Relaxed structures: Co2Zr3Si4

In Co2Zr3Si4, one Zr atom in 9 (13-fold site) was replaced by Sc, Mo or Hf. All runs used one cell of 27 atoms, in which the atoms and the lattice relaxed.

Co2Zr3Si4 (C2/m), relaxed in PBEsol (our DFT code):
{"group": "C2/m", "cell": {"a": 9.876, "b": 3.858, "c": 7.47, "beta": 108.43}, "sites": [["Co", "4i", 0.19, 0.5, 0.3658], ["Si", "4i", 0.0887, 0, 0.4034], ["Si", "4i", 0.2153, 0.5, 0.0765], ["Zr", "2a", 0, 0, 0], ["Zr", "4i", 0.1233, 0.5, 0.6943]]}

Co2Zr3Si4 (C2/m), relaxed in vdW-DF2 (VASP):
{"group": "C2/m", "cell": {"a": 10.205, "b": 3.948, "c": 7.673, "beta": 108.52}, "sites": [["Co", "4i", 0.1908, 0.5, 0.3651], ["Si", "4i", 0.0878, 0, 0.4021], ["Si", "4i", 0.2129, 0.5, 0.0746], ["Zr", "2a", 0, 0, 0], ["Zr", "4i", 0.1232, 0.5, 0.6942]]}

Co2Zr3Si4 (C2/m), relaxed in r2SCAN+SOC (our DFT code):
{"group": "C2/m", "cell": {"a": 9.951, "b": 3.868, "c": 7.503, "beta": 108.2}, "sites": [["Co", "4i", 0.191, 0.5, 0.3664], ["Si", "4i", 0.0893, 0, 0.4039], ["Si", "4i", 0.2155, 0.5, 0.0762], ["Zr", "2a", 0, 0, 0], ["Zr", "4i", 0.1231, 0.5, 0.6942]]}

Co2Zr3Si4 (C2/m), relaxed in HSE06 (our DFT code):
{"group": "C2/m", "cell": {"a": 9.943, "b": 3.846, "c": 7.461, "beta": 108.25}, "sites": [["Co", "4i", 0.1921, 0.5, 0.3682], ["Si", "4i", 0.0891, 0, 0.4027], ["Si", "4i", 0.2148, 0.5, 0.077], ["Zr", "2a", 0, 0, 0], ["Zr", "4i", 0.1228, 0.5, 0.6939]]}

Sc substituting for Zr (13-fold site) in Co2Zr3Si4 (C2/m), 1 in 9, relaxed in r2SCAN (our DFT code):
27
Lattice="2.358 0 -7.1204 4.9621 -5.8132 0.0091 -4.9621 -5.8132 -0.0091" pbc="T T T"
Si -0.64 -7.747 -6.575
Si 4.301 -5.813 -6.574
Si -0.64 -3.88 -6.575
Zr 0.41 -9.703 -4.95
Sc 0.392 -5.813 -4.921
Zr 0.41 -1.923 -4.95
Co -1.569 -7.756 -4.524
Co 3.363 -5.813 -4.496
Co -1.569 -3.87 -4.524
Si -2.657 -5.813 -4.251
Si 2.288 -7.76 -4.246
Si 2.288 -3.867 -4.246
Si 0.064 -7.756 -2.881
Si 5.03 -5.813 -2.869
Si 0.064 -3.87 -2.881
Co 3.933 -7.754 -2.604
Co -1.005 -5.813 -2.607
Co 3.933 -3.872 -2.604
Zr 1.953 -9.699 -2.173
Zr 1.945 -5.813 -2.186
Zr 1.953 -1.928 -2.173
Si 2.992 -7.75 -0.543
Si -1.935 -5.813 -0.535
Si 2.992 -3.877 -0.543
Zr 0.004 -7.768 -0.003
Zr 4.952 -5.813 -0.001
Zr 0.004 -3.858 -0.003

Sc substituting for Zr (13-fold site) in Co2Zr3Si4 (C2/m), 1 in 9, relaxed in PBEsol (our DFT code):
27
Lattice="2.3601 0 -7.0834 4.9239 -5.798 -0.0051 -4.9239 -5.798 0.0051" pbc="T T T"
Si -0.616 -7.727 -6.532
Si 4.284 -5.798 -6.545
Si -0.616 -3.869 -6.532
Zr 0.419 -9.679 -4.921
Sc 0.4 -5.798 -4.893
Zr 0.419 -1.917 -4.921
Co -1.553 -7.737 -4.497
Co 3.344 -5.798 -4.484
Co -1.553 -3.859 -4.497
Si 2.274 -7.738 -4.231
Si -2.63 -5.798 -4.22
Si 2.274 -3.858 -4.231
Si 0.077 -7.736 -2.859
Si 5.005 -5.798 -2.861
Si 0.077 -3.86 -2.859
Co 3.917 -7.733 -2.595
Co -0.983 -5.798 -2.581
Co 3.917 -3.863 -2.595
Zr 1.947 -9.673 -2.165
Zr 1.937 -5.798 -2.178
Zr 1.947 -1.923 -2.165
Si 2.974 -7.728 -0.55
Si -1.916 -5.798 -0.526
Si 2.974 -3.868 -0.55
Zr 0.005 -7.749 -0.004
Zr 4.917 -5.798 -0.012
Zr 0.005 -3.848 -0.004

Sc substituting for Zr (13-fold site) in Co2Zr3Si4 (C2/m), 1 in 9, relaxed in vdW-DF2 (VASP):
27
Lattice="2.4349 0 -7.2729 5.0872 -5.933 -0.0029 -5.0872 -5.933 0.0029" pbc="T T T"
Si -0.663 -7.904 -6.723
Si 4.402 -5.933 -6.731
Si -0.663 -3.962 -6.723
Zr 0.431 -9.905 -5.052
Zr 0.431 -1.961 -5.052
Sc 0.408 -5.933 -5.024
Co -1.594 -7.916 -4.623
Co 3.46 -5.933 -4.604
Co -1.594 -3.95 -4.623
Si 2.342 -7.919 -4.354
Si 2.342 -3.947 -4.354
Si -2.723 -5.933 -4.346
Si 0.085 -7.916 -2.928
Si 5.177 -5.933 -2.925
Si 0.085 -3.95 -2.928
Co 4.038 -7.914 -2.658
Co 4.038 -3.952 -2.658
Co -1.024 -5.933 -2.647
Zr 2.01 -9.898 -2.223
Zr 2.001 -5.933 -2.235
Zr 2.01 -1.968 -2.223
Si 3.091 -7.91 -0.549
Si -1.959 -5.933 -0.524
Si 3.091 -3.956 -0.549
Zr 0.005 -7.929 -0.005
Zr 5.075 -5.933 -0.015
Zr 0.005 -3.937 -0.005

Sc substituting for Zr (13-fold site) in Co2Zr3Si4 (C2/m), 1 in 9, relaxed in r2SCAN+SOC (our DFT code):
27
Lattice="2.3566 0 -7.1193 4.9617 -5.8131 0.0099 -4.9617 -5.8131 -0.0099" pbc="T T T"
Si -0.641 -7.746 -6.576
Si 4.3 -5.813 -6.573
Si -0.641 -3.88 -6.576
Zr 0.409 -9.703 -4.949
Sc 0.391 -5.813 -4.921
Zr 0.409 -1.923 -4.949
Co -1.569 -7.756 -4.523
Co 3.363 -5.813 -4.495
Co -1.569 -3.87 -4.523
Si -2.659 -5.813 -4.251
Si 2.286 -7.76 -4.246
Si 2.286 -3.866 -4.246
Si 0.064 -7.756 -2.88
Si 5.031 -5.813 -2.868
Si 0.064 -3.87 -2.88
Co 3.932 -7.754 -2.603
Co -1.007 -5.813 -2.607
Co 3.932 -3.872 -2.603
Zr 1.953 -9.698 -2.172
Zr 1.944 -5.813 -2.185
Zr 1.953 -1.928 -2.172
Si 2.992 -7.749 -0.542
Si -1.935 -5.813 -0.535
Si 2.992 -3.877 -0.542
Zr 0.004 -7.768 -0.003
Zr 4.952 -5.813 -0.001
Zr 0.004 -3.858 -0.003

Sc substituting for Zr (13-fold site) in Co2Zr3Si4 (C2/m), 1 in 9, relaxed in HSE06 (our DFT code):
27
Lattice="2.3487 0 -7.08 4.9543 -5.7806 0.0129 -4.9543 -5.7806 -0.0129" pbc="T T T"
Zr 2.357 -7.724 -7.077
Zr 2.357 -3.837 -7.077
Si -0.651 -7.703 -6.536
Si 4.284 -5.781 -6.526
Si -0.651 -3.858 -6.536
Zr 0.409 -9.648 -4.924
Sc 0.386 -5.781 -4.893
Zr 0.409 -1.913 -4.924
Co -1.563 -7.711 -4.489
Co 3.351 -5.781 -4.455
Co -1.563 -3.85 -4.489
Si 2.283 -7.721 -4.229
Si -2.655 -5.781 -4.237
Si 2.283 -3.84 -4.229
Si 0.057 -7.715 -2.855
Si 0.057 -3.847 -2.855
Si 5.019 -5.781 -2.841
Co 3.916 -7.709 -2.604
Co -1.009 -5.781 -2.61
Co 3.916 -3.852 -2.604
Zr 1.945 -9.644 -2.158
Zr 1.937 -5.781 -2.169
Zr 1.945 -1.917 -2.158
Si 2.996 -7.705 -0.544
Si -1.92 -5.781 -0.543
Si 2.996 -3.856 -0.544
Zr 4.945 -5.781 0.002

Mo substituting for Zr (13-fold site) in Co2Zr3Si4 (C2/m), 1 in 9, relaxed in r2SCAN (our DFT code):
27
Lattice="2.3947 0 -7.0682 4.9747 -5.7489 -0.0124 -4.9747 -5.7489 0.0124" pbc="T T T"
Zr 2.408 -7.663 -7.054
Zr 2.408 -3.834 -7.054
Zr -2.577 -5.749 -7.039
Si 4.378 -5.749 -6.554
Si -0.57 -7.615 -6.473
Si -0.57 -3.883 -6.473
Zr 0.431 -9.597 -4.896
Mo 0.518 -5.749 -4.932
Zr 0.431 -1.9 -4.896
Co -1.582 -7.659 -4.486
Co 3.412 -5.749 -4.523
Co -1.582 -3.839 -4.486
Si 2.283 -7.647 -4.224
Si -2.665 -5.749 -4.19
Si 2.283 -3.851 -4.224
Si 0.076 -7.641 -2.896
Si 5.02 -5.749 -2.859
Si 0.076 -3.857 -2.896
Co 3.94 -7.678 -2.598
Co -1.028 -5.749 -2.6
Co 3.94 -3.82 -2.598
Zr 1.935 -5.749 -2.193
Zr 1.944 -9.588 -2.143
Zr 1.944 -1.91 -2.143
Si 3.012 -7.681 -0.543
Si -1.932 -5.749 -0.498
Si 3.012 -3.816 -0.543

Mo substituting for Zr (13-fold site) in Co2Zr3Si4 (C2/m), 1 in 9, relaxed in PBEsol (our DFT code):
27
Lattice="2.393 0 -7.0361 4.9362 -5.7367 -0.0242 -4.9362 -5.7367 0.0242" pbc="T T T"
Zr 2.409 -7.649 -7.021
Zr -2.536 -5.737 -6.994
Zr 2.409 -3.824 -7.021
Si 4.356 -5.737 -6.528
Si -0.552 -7.6 -6.438
Si -0.552 -3.873 -6.438
Zr 0.436 -9.578 -4.871
Mo 0.518 -5.737 -4.906
Zr 0.436 -1.896 -4.871
Co -1.567 -7.644 -4.462
Co 3.385 -5.737 -4.512
Co -1.567 -3.829 -4.462
Si 2.268 -7.63 -4.21
Si -2.641 -5.737 -4.165
Si 2.268 -3.844 -4.21
Si 0.087 -7.628 -2.873
Si 4.995 -5.737 -2.851
Si 0.087 -3.845 -2.873
Co 3.923 -7.66 -2.59
Co -1.006 -5.737 -2.58
Co 3.923 -3.813 -2.59
Zr 1.928 -5.737 -2.184
Zr 1.937 -9.567 -2.138
Zr 1.937 -1.907 -2.138
Si 2.995 -7.663 -0.548
Si -1.911 -5.737 -0.493
Si 2.995 -3.811 -0.548

Mo substituting for Zr (13-fold site) in Co2Zr3Si4 (C2/m), 1 in 9, relaxed in vdW-DF2 (VASP):
27
Lattice="2.4717 0 -7.2222 5.1094 -5.8656 -0.0212 -5.1094 -5.8656 0.0212" pbc="T T T"
Zr 2.484 -7.82 -7.208
Zr -2.637 -5.866 -7.185
Zr 2.484 -3.911 -7.208
Si 4.483 -5.866 -6.714
Si -0.6 -7.768 -6.624
Si -0.6 -3.963 -6.624
Zr 0.452 -9.792 -5.001
Mo 0.561 -5.866 -5.041
Zr 0.452 -1.939 -5.001
Co -1.616 -7.814 -4.587
Co 3.522 -5.866 -4.63
Co -1.616 -3.917 -4.587
Si 2.346 -7.804 -4.329
Si -2.743 -5.866 -4.282
Si 2.346 -3.927 -4.329
Si 0.091 -7.8 -2.942
Si 5.175 -5.866 -2.913
Si 0.091 -3.932 -2.942
Co 4.047 -7.832 -2.651
Co 4.047 -3.899 -2.651
Co -1.055 -5.866 -2.644
Zr 1.997 -9.781 -2.191
Zr 1.987 -5.866 -2.248
Zr 1.997 -1.951 -2.191
Si 3.117 -7.836 -0.548
Si -1.964 -5.866 -0.495
Si 3.117 -3.895 -0.548

Mo substituting for Zr (13-fold site) in Co2Zr3Si4 (C2/m), 1 in 9, relaxed in r2SCAN+SOC (our DFT code):
27
Lattice="2.3938 0 -7.0664 4.9755 -5.7483 -0.0115 -4.9755 -5.7483 0.0115" pbc="T T T"
Zr 2.407 -7.662 -7.053
Zr 2.407 -3.834 -7.053
Zr -2.578 -5.748 -7.038
Si 4.376 -5.748 -6.551
Si -0.571 -7.615 -6.472
Si -0.571 -3.882 -6.472
Zr 0.431 -9.596 -4.895
Mo 0.518 -5.748 -4.93
Zr 0.431 -1.9 -4.895
Co -1.583 -7.658 -4.485
Co 3.412 -5.748 -4.52
Co -1.583 -3.839 -4.485
Si 2.282 -7.646 -4.224
Si -2.668 -5.748 -4.189
Si 2.282 -3.851 -4.224
Si 0.076 -7.64 -2.894
Si 5.023 -5.748 -2.857
Si 0.076 -3.857 -2.894
Co 3.939 -7.676 -2.599
Co -1.03 -5.748 -2.6
Co 3.939 -3.82 -2.599
Zr 1.935 -5.748 -2.192
Zr 1.944 -9.586 -2.142
Zr 1.944 -1.911 -2.142
Si 3.014 -7.68 -0.542
Si -1.933 -5.748 -0.497
Si 3.014 -3.816 -0.542

Mo substituting for Zr (13-fold site) in Co2Zr3Si4 (C2/m), 1 in 9, relaxed in HSE06 (our DFT code):
27
Lattice="2.3929 0 -7.0222 4.9765 -5.7133 -0.0104 -4.9765 -5.7133 0.0104" pbc="T T T"
Zr 2.405 -7.622 -7.015
Zr -2.581 -5.713 -6.993
Zr 2.405 -3.804 -7.015
Si 4.361 -5.713 -6.504
Si -0.581 -7.565 -6.428
Si -0.581 -3.862 -6.428
Zr 0.431 -9.537 -4.859
Mo 0.532 -5.713 -4.886
Zr 0.431 -1.89 -4.859
Co 3.427 -5.713 -4.473
Co -1.573 -7.609 -4.446
Co -1.573 -3.818 -4.446
Si 2.288 -7.6 -4.21
Si -2.664 -5.713 -4.178
Si 2.288 -3.826 -4.21
Si 0.068 -7.595 -2.866
Si 0.068 -3.832 -2.866
Si 5.02 -5.713 -2.826
Co 3.924 -7.627 -2.591
Co -1.038 -5.713 -2.605
Co 3.924 -3.8 -2.591
Zr 1.93 -5.713 -2.185
Zr 1.941 -9.528 -2.131
Zr 1.941 -1.899 -2.131
Si 3.022 -7.634 -0.54
Si -1.92 -5.713 -0.501
Si 3.022 -3.793 -0.54

Hf substituting for Zr (13-fold site) in Co2Zr3Si4 (C2/m), 1 in 9, relaxed in r2SCAN (our DFT code):
27
Lattice="2.3594 0 -7.1147 4.9669 -5.8011 0.0097 -4.9669 -5.8011 -0.0097" pbc="T T T"
Zr 2.364 -7.738 -7.109
Zr -2.606 -5.801 -7.123
Zr 2.364 -3.865 -7.109
Si -0.639 -7.729 -6.574
Si 4.322 -5.801 -6.571
Si -0.639 -3.873 -6.574
Zr 0.413 -9.674 -4.943
Hf 0.405 -5.801 -4.929
Zr 0.413 -1.928 -4.943
Co -1.572 -7.73 -4.52
Co 3.371 -5.801 -4.513
Co -1.572 -3.872 -4.52
Si 2.286 -7.738 -4.24
Si -2.676 -5.801 -4.246
Si 2.286 -3.864 -4.24
Si 0.068 -7.738 -2.879
Si 5.028 -5.801 -2.868
Si 0.068 -3.864 -2.879
Co 3.932 -7.736 -2.603
Co -1.021 -5.801 -2.615
Co 3.932 -3.867 -2.603
Zr 1.947 -9.673 -2.17
Zr 1.944 -5.801 -2.177
Zr 1.947 -1.93 -2.17
Si 3.007 -7.735 -0.538
Si -1.953 -5.801 -0.538
Si 3.007 -3.867 -0.538

Hf substituting for Zr (13-fold site) in Co2Zr3Si4 (C2/m), 1 in 9, relaxed in PBEsol (our DFT code):
27
Lattice="2.3603 0 -7.0798 4.9325 -5.784 -0.0024 -4.9325 -5.784 0.0024" pbc="T T T"
Zr 2.364 -7.715 -7.075
Zr -2.571 -5.784 -7.076
Zr 2.364 -3.853 -7.075
Si -0.623 -7.708 -6.534
Si 4.304 -5.784 -6.542
Si -0.623 -3.86 -6.534
Zr 0.421 -9.645 -4.917
Hf 0.414 -5.784 -4.903
Zr 0.421 -1.922 -4.917
Co -1.556 -7.707 -4.493
Co 3.352 -5.784 -4.498
Co -1.556 -3.861 -4.493
Si 2.276 -7.717 -4.226
Si -2.653 -5.784 -4.219
Si 2.276 -3.851 -4.226
Si 0.079 -7.716 -2.856
Si 5.005 -5.784 -2.86
Si 0.079 -3.852 -2.856
Co 3.918 -7.712 -2.594
Co -1.001 -5.784 -2.594
Co 3.918 -3.855 -2.594
Zr 1.94 -9.644 -2.162
Zr 1.937 -5.784 -2.169
Zr 1.94 -1.924 -2.162
Si 2.99 -7.712 -0.544
Si -1.935 -5.784 -0.533
Si 2.99 -3.856 -0.544

Hf substituting for Zr (13-fold site) in Co2Zr3Si4 (C2/m), 1 in 9, relaxed in vdW-DF2 (VASP):
27
Lattice="2.4354 0 -7.2675 5.0944 -5.9208 -0.0008 -5.0944 -5.9208 0.0008" pbc="T T T"
Zr 2.44 -7.898 -7.261
Zr -2.657 -5.921 -7.266
Zr 2.44 -3.943 -7.261
Si -0.665 -7.888 -6.722
Si 4.423 -5.921 -6.729
Si -0.665 -3.953 -6.722
Zr 0.434 -9.875 -5.046
Hf 0.422 -5.921 -5.03
Zr 0.434 -1.967 -5.046
Co -1.597 -7.888 -4.62
Co 3.468 -5.921 -4.623
Co -1.597 -3.954 -4.62
Si 2.342 -7.9 -4.347
Si -2.747 -5.921 -4.342
Si 2.342 -3.942 -4.347
Si 0.087 -7.899 -2.923
Si 5.175 -5.921 -2.924
Si 0.087 -3.943 -2.923
Co 4.036 -7.895 -2.657
Co -1.043 -5.921 -2.659
Co 4.036 -3.947 -2.657
Zr 2.003 -9.873 -2.22
Zr 1.999 -5.921 -2.228
Zr 2.003 -1.969 -2.22
Si 3.109 -7.894 -0.544
Si -1.978 -5.921 -0.532
Si 3.109 -3.948 -0.544

Hf substituting for Zr (13-fold site) in Co2Zr3Si4 (C2/m), 1 in 9, relaxed in r2SCAN+SOC (our DFT code):
27
Lattice="2.3582 0 -7.1131 4.9663 -5.8008 0.0103 -4.9663 -5.8008 -0.0103" pbc="T T T"
Zr 2.363 -7.737 -7.107
Zr -2.606 -5.801 -7.122
Zr 2.363 -3.864 -7.107
Si -0.64 -7.729 -6.573
Si 4.321 -5.801 -6.57
Si -0.64 -3.873 -6.573
Zr 0.412 -9.674 -4.942
Hf 0.404 -5.801 -4.928
Zr 0.412 -1.928 -4.942
Co -1.571 -7.729 -4.519
Co 3.37 -5.801 -4.511
Co -1.571 -3.872 -4.519
Si 2.283 -7.738 -4.239
Si -2.677 -5.801 -4.246
Si 2.283 -3.864 -4.239
Si 0.068 -7.737 -2.878
Si 5.028 -5.801 -2.867
Si 0.068 -3.864 -2.878
Co 3.93 -7.735 -2.603
Co -1.022 -5.801 -2.616
Co 3.93 -3.866 -2.603
Zr 1.946 -9.672 -2.17
Zr 1.943 -5.801 -2.177
Zr 1.946 -1.929 -2.17
Si 3.006 -7.735 -0.537
Si -1.953 -5.801 -0.537
Si 3.006 -3.867 -0.537

Hf substituting for Zr (13-fold site) in Co2Zr3Si4 (C2/m), 1 in 9, relaxed in HSE06 (our DFT code):
27
Lattice="2.352 0 -7.0717 4.9613 -5.7724 0.0129 -4.9613 -5.7724 -0.0129" pbc="T T T"
Zr 2.357 -7.7 -7.066
Zr 2.357 -3.845 -7.066
Si -0.655 -7.693 -6.534
Si 4.304 -5.772 -6.524
Si -0.655 -3.851 -6.534
Zr 0.411 -9.625 -4.911
Hf 0.404 -5.772 -4.899
Zr 0.411 -1.92 -4.911
Co -1.565 -7.692 -4.483
Co 3.374 -5.772 -4.47
Co -1.565 -3.853 -4.483
Si 2.283 -7.701 -4.221
Si -2.676 -5.772 -4.231
Si 2.283 -3.843 -4.221
Si 0.064 -7.701 -2.851
Si 0.064 -3.844 -2.851
Si 5.022 -5.772 -2.839
Co 3.918 -7.696 -2.596
Co -1.03 -5.772 -2.613
Co 3.918 -3.848 -2.596
Zr 1.941 -9.624 -2.16
Zr 1.939 -5.772 -2.164
Zr 1.941 -1.921 -2.16
Si 3.011 -7.696 -0.537
Si -1.944 -5.772 -0.545
Si 3.011 -3.849 -0.537
Zr 0.001 0 0
